Relaxed structures: CuI

In a sheet of CuI, every I atom was replaced by Cl or Br. Each began in the structure of CuI, and the atoms and the in-plane lattice relaxed within its symmetry.

A sheet of CuI, relaxed in PBEsol (VASP):
4
Lattice="4.0678 0 0 -2.0339 3.5228 0 0 0 16.8381" pbc="T T F"
I 0 0 6.527
Cu 2.034 1.174 7.746
Cu 0 0 9.09
I 2.034 1.174 10.309

A sheet of CuI, relaxed in LDA (GPAW):
4
Lattice="4.0207 0 0 -2.0103 3.482 0 0 0 16.8381" pbc="T T F"
I 0 0 6.532
Cu 2.01 1.161 7.754
Cu 0 0 9.082
I 2.01 1.161 10.304

A sheet of CuI, relaxed in PBEsol+D3 (SIESTA):
4
Lattice="4.034 0 0 -2.017 3.4935 0 0 0 16.8381" pbc="T T F"
I 0 0 6.472
Cu 2.017 1.165 7.759
Cu 0 0 9.077
I 2.017 1.165 10.364

A sheet of CuCl, unstable to distortion according to a learned potential, relaxed in PBEsol (VASP):
4
Lattice="3.7031 0 0 -1.8516 3.207 0 0 0 16.4467" pbc="T T F"
Cl 0 0 6.559
Cu 1.852 1.069 7.507
Cu 0 0 8.939
Cl 1.852 1.069 9.888

A sheet of CuCl, unstable to distortion according to a learned potential, relaxed in LDA (GPAW):
4
Lattice="3.6512 0 0 -1.8256 3.162 0 0 0 16.4467" pbc="T T F"
Cl 0 0 6.575
Cu 1.826 1.054 7.501
Cu 0 0 8.946
Cl 1.826 1.054 9.872

A sheet of CuCl, unstable to distortion according to a learned potential, relaxed in PBEsol+D3 (SIESTA):
4
Lattice="3.6691 0 0 -1.8345 3.1775 0 0 0 16.4467" pbc="T T F"
Cl 0 0 6.51
Cu 1.835 1.059 7.485
Cu 0 0 8.962
Cl 1.835 1.059 9.937

A sheet of CuBr, relaxed in PBEsol (VASP):
4
Lattice="3.8513 0 0 -1.9257 3.3353 0 0 0 16.6044" pbc="T T F"
Br 0 0 6.518
Cu 1.926 1.112 7.643
Cu 0 0 8.961
Br 1.926 1.112 10.086

A sheet of CuBr, relaxed in LDA (GPAW):
4
Lattice="3.7965 0 0 -1.8983 3.2879 0 0 0 16.6044" pbc="T T F"
Br 0 0 6.527
Cu 1.898 1.096 7.649
Cu 0 0 8.955
Br 1.898 1.096 10.077

A sheet of CuBr, relaxed in r2SCAN (VASP):
4
Lattice="3.9045 0 0 -1.9523 3.3814 0 0 0 16.6044" pbc="T T F"
Br 0 0 6.507
Cu 1.952 1.127 7.641
Cu 0 0 8.964
Br 1.952 1.127 10.097

A sheet of CuBr, relaxed in PBEsol+D3 (SIESTA):
4
Lattice="3.8004 0 0 -1.9002 3.2913 0 0 0 16.6044" pbc="T T F"
Br 0 0 6.467
Cu 1.9 1.097 7.635
Cu 0 0 8.969
Br 1.9 1.097 10.137

A sheet of CuBr, held on the lattice of CuI, relaxed in PBEsol (VASP):
4
Lattice="4.0681 0 0 -2.0341 3.5231 0 0 0 16.8381" pbc="T T F"
Br 0 0 6.716
Cu 2.034 1.174 7.713
Cu 0 0 9.123
Br 2.034 1.174 10.12

A sheet of CuBr, held on the lattice of CuI, relaxed in LDA (GPAW):
4
Lattice="4.0213 0 0 -2.0107 3.4826 0 0 0 16.8381" pbc="T T F"
Br 0 0 6.739
Cu 2.011 1.161 7.699
Cu 0 0 9.137
Br 2.011 1.161 10.097

A sheet of CuBr, held on the lattice of CuI, relaxed in PBEsol+D3 (SIESTA):
4
Lattice="4.0338 0 0 -2.0169 3.4933 0 0 0 16.8381" pbc="T T F"
Br 0 0 6.681
Cu 2.017 1.164 7.698
Cu 0 0 9.139
Br 2.017 1.164 10.155
